Relaxed structures: Na4OI2

In Na4OI2, every Na atom was replaced by Li or Ag. Each began in the structure of Na4OI2, and the atoms and the lattice relaxed within its symmetry.

Ag4OI2 (I4/mmm), held on the lattice of Na4OI2, relaxed in PBEsol (VASP):
{"group": "I4/mmm", "cell": {"a": 4.634, "c": 15.876}, "sites": [["Ag", "4c", 0, 0.5, 0], ["Ag", "4e", 0, 0, 0.1516], ["I", "4e", 0, 0, 0.338], ["O", "2a", 0, 0, 0]]}
